Relaxed structures: YPd5Al2

Hydrostatic pressure was applied to YPd5Al2. The atoms and the lattice relaxed at each pressure.

YPd5Al2 (I4/mmm), relaxed in r2SCAN (VASP):
{"group": "I4/mmm", "cell": {"a": 4.113, "c": 14.876}, "sites": [["Al", "4e", 0, 0, 0.2532], ["Pd", "2b", 0, 0, 0.5], ["Pd", "8g", 0, 0.5, 0.1449], ["Y", "2a", 0, 0, 0]]}

YPd5Al2 (I4/mmm), relaxed in BEEF-vdW (VASP):
{"group": "I4/mmm", "cell": {"a": 4.17, "c": 15.049}, "sites": [["Al", "4e", 0, 0, 0.2534], ["Pd", "2b", 0, 0, 0.5], ["Pd", "8g", 0, 0.5, 0.1448], ["Y", "2a", 0, 0, 0]]}

YPd5Al2 (I4/mmm), at 5 GPa, relaxed in r2SCAN (VASP):
{"group": "I4/mmm", "cell": {"a": 4.072, "c": 14.712}, "sites": [["Al", "4e", 0, 0, 0.253], ["Pd", "2b", 0, 0, 0.5], ["Pd", "8g", 0, 0.5, 0.1442], ["Y", "2a", 0, 0, 0]]}

YPd5Al2 (I4/mmm), at 5 GPa, relaxed in PBEsol (GPAW):
{"group": "I4/mmm", "cell": {"a": 4.048, "c": 14.612}, "sites": [["Al", "4e", 0, 0, 0.253], ["Pd", "2b", 0, 0, 0.5], ["Pd", "8g", 0, 0.5, 0.1427], ["Y", "2a", 0, 0, 0]]}

YPd5Al2 (I4/mmm), at 5 GPa, relaxed in BEEF-vdW (VASP):
{"group": "I4/mmm", "cell": {"a": 4.121, "c": 14.863}, "sites": [["Al", "4e", 0, 0, 0.2531], ["Pd", "2b", 0, 0, 0.5], ["Pd", "8g", 0, 0.5, 0.144], ["Y", "2a", 0, 0, 0]]}

YPd5Al2 (I4/mmm), at 10 GPa, relaxed in r2SCAN (VASP):
{"group": "I4/mmm", "cell": {"a": 4.036, "c": 14.576}, "sites": [["Al", "4e", 0, 0, 0.2528], ["Pd", "2b", 0, 0, 0.5], ["Pd", "8g", 0, 0.5, 0.1436], ["Y", "2a", 0, 0, 0]]}

YPd5Al2 (I4/mmm), at 10 GPa, relaxed in PBEsol (GPAW):
{"group": "I4/mmm", "cell": {"a": 4.014, "c": 14.483}, "sites": [["Al", "4e", 0, 0, 0.2528], ["Pd", "2b", 0, 0, 0.5], ["Pd", "8g", 0, 0.5, 0.1423], ["Y", "2a", 0, 0, 0]]}

YPd5Al2 (I4/mmm), at 10 GPa, relaxed in BEEF-vdW (VASP):
{"group": "I4/mmm", "cell": {"a": 4.079, "c": 14.706}, "sites": [["Al", "4e", 0, 0, 0.2529], ["Pd", "2b", 0, 0, 0.5], ["Pd", "8g", 0, 0.5, 0.1435], ["Y", "2a", 0, 0, 0]]}

YPd5Al2 (I4/mmm), at 15 GPa, relaxed in r2SCAN (VASP):
{"group": "I4/mmm", "cell": {"a": 4.005, "c": 14.454}, "sites": [["Al", "4e", 0, 0, 0.2527], ["Pd", "2b", 0, 0, 0.5], ["Pd", "8g", 0, 0.5, 0.1432], ["Y", "2a", 0, 0, 0]]}

YPd5Al2 (I4/mmm), at 15 GPa, relaxed in PBEsol (GPAW):
{"group": "I4/mmm", "cell": {"a": 3.982, "c": 14.369}, "sites": [["Al", "4e", 0, 0, 0.2526], ["Pd", "2b", 0, 0, 0.5], ["Pd", "8g", 0, 0.5, 0.1419], ["Y", "2a", 0, 0, 0]]}

YPd5Al2 (I4/mmm), at 15 GPa, relaxed in BEEF-vdW (VASP):
{"group": "I4/mmm", "cell": {"a": 4.043, "c": 14.571}, "sites": [["Al", "4e", 0, 0, 0.2528], ["Pd", "2b", 0, 0, 0.5], ["Pd", "8g", 0, 0.5, 0.143], ["Y", "2a", 0, 0, 0]]}

YPd5Al2 (I4/mmm), at 20 GPa, relaxed in r2SCAN (VASP):
{"group": "I4/mmm", "cell": {"a": 3.977, "c": 14.346}, "sites": [["Al", "4e", 0, 0, 0.2526], ["Pd", "2b", 0, 0, 0.5], ["Pd", "8g", 0, 0.5, 0.1428], ["Y", "2a", 0, 0, 0]]}

YPd5Al2 (I4/mmm), at 20 GPa, relaxed in PBEsol (GPAW):
{"group": "I4/mmm", "cell": {"a": 3.954, "c": 14.267}, "sites": [["Al", "4e", 0, 0, 0.2525], ["Pd", "2b", 0, 0, 0.5], ["Pd", "8g", 0, 0.5, 0.1416], ["Y", "2a", 0, 0, 0]]}

YPd5Al2 (I4/mmm), at 20 GPa, relaxed in BEEF-vdW (VASP):
{"group": "I4/mmm", "cell": {"a": 4.011, "c": 14.45}, "sites": [["Al", "4e", 0, 0, 0.2526], ["Pd", "2b", 0, 0, 0.5], ["Pd", "8g", 0, 0.5, 0.1426], ["Y", "2a", 0, 0, 0]]}
